Relaxed structures: LaY2Fe9

One point defect at a time was put into LaY2Fe9: Fe vacancy (site 1 of 3); Y vacancy; Fe-on-Y antisite. The perfect cell has 36 atoms. Its lattice was held, and the atoms relaxed.

A neutral Fe vacancy (site 1 of 3) in LaY2Fe9 (R-3m), 36-atom cell, spin-polarized, relaxed in PBEsol:
{"group": "C2/m", "cell": {"a": 8.723, "b": 15.109, "c": 8.51, "beta": 109.98}, "sites": [["Fe", "4h", 0, 0.1669, 0.5], ["Fe", "4i", 0.0774, 0.5, 0.2389], ["Fe", "4i", 0.1682, 0.5, 0.0058], ["Fe", "8j", 0.0833, 0.1674, 0.2511], ["Fe", "8j", 0.1644, 0.0835, 0.7484], ["Fe", "8j", 0.1672, 0.1671, 0.0023], ["Fe", "8j", 0.1674, 0.2494, 0.7489], ["Fe", "8j", 0.171, 0.4169, 0.763], ["La", "2a", 0, 0, 0], ["La", "4g", 0, 0.3319, 0], ["Y", "4i", 0.1441, 0, 0.4261], ["Y", "8j", 0.1409, 0.3341, 0.4256]]}

A neutral Y vacancy in LaY2Fe9 (R-3m), 36-atom cell, spin-polarized, relaxed in PBEsol:
35
Lattice="2.5182 -1.4539 -7.9977 0 -8.7233 0 -7.5546 4.3617 0" pbc="T T T"
Fe 2.502 -4.364 -7.977
Fe -2.525 -4.347 -7.977
Fe 0.029 -0.017 -7.97
La -5.033 2.906 -7.829
Fe 1.3 -7.966 -6.002
Fe -2.504 -5.863 -6.015
Fe -1.307 -3.662 -5.995
Fe -3.816 -3.593 -6.017
Fe 1.204 -3.622 -6.017
Fe -0.006 -1.505 -6.002
Fe -5.037 -1.399 -5.995
Fe -3.729 0.738 -6.015
Fe -1.199 0.692 -5.993
Y -0.002 -5.816 -4.572
Y -2.518 -1.452 -4.572
Fe -0.12 -2.972 -3.995
Fe -5.041 -2.771 -3.995
Fe -2.397 1.384 -3.992
Y -2.81 -4.53 -3.531
Y 0.264 -0.152 -3.486
Y -5.037 0.337 -3.531
Fe -1.209 -6.592 -2.011
Fe -0.06 -4.369 -2.025
Fe -1.302 -2.216 -2.012
Fe -6.286 -2.126 -2.012
Fe -3.801 -2.125 -2.025
Fe -2.451 -0.018 -2.011
Fe -5.046 -4.309 -1.891
Fe -3.716 2.145 -1.9
Fe -6.346 2.163 -1.891
Fe 0.002 -5.807 -0.027
La -2.518 -4.364 -0.027
Fe -2.524 -1.459 -0.027
La -5.034 0.001 -0.027
Fe -5.027 2.902 -0.007

A neutral Fe-on-Y antisite in LaY2Fe9 (R-3m), 36-atom cell, spin-polarized, relaxed in PBEsol:
36
Lattice="2.5182 -1.4539 -7.9977 0 -8.7233 0 -7.5546 4.3617 0" pbc="T T T"
Fe -2.516 -4.385 -7.977
Fe -5.015 0.01 -7.977
Fe -0.021 0.012 -7.974
La -5.04 2.91 -7.915
Fe 1.298 -8.067 -5.969
Fe -2.6 -5.82 -5.968
Fe -3.819 -3.706 -5.973
Fe -1.248 -3.63 -6.009
Fe 1.3 -3.563 -5.973
Fe -5.035 -1.466 -6.009
Fe 0.08 -1.453 -5.969
Fe -1.274 0.736 -6
Fe -3.814 0.8 -5.968
Y 0.001 -5.816 -4.602
Y -2.517 -1.454 -4.602
Fe -5.04 2.91 -4.517
Fe -5.037 -2.955 -4.006
Fe 0.04 -2.884 -4.006
Fe -2.556 1.476 -4.001
Y -2.58 -4.398 -3.447
Y 0.06 -0.035 -3.426
Y -5.036 0.072 -3.447
Fe -1.264 -6.551 -2.001
Fe -5.036 -4.378 -2.038
Fe -0.005 -4.352 -2.007
Fe -6.285 -2.182 -2.002
Fe -3.788 -2.181 -2.007
Fe -1.253 -2.189 -2.002
Fe -2.513 0.009 -2.001
Fe -6.281 2.189 -2.038
Fe -3.792 2.189 -2.04
Fe 0 -5.814 -0.026
La -2.514 -4.36 0
Fe -2.519 -1.455 -0.026
La -5.036 -0.004 0
Fe -5.036 2.908 -0.034
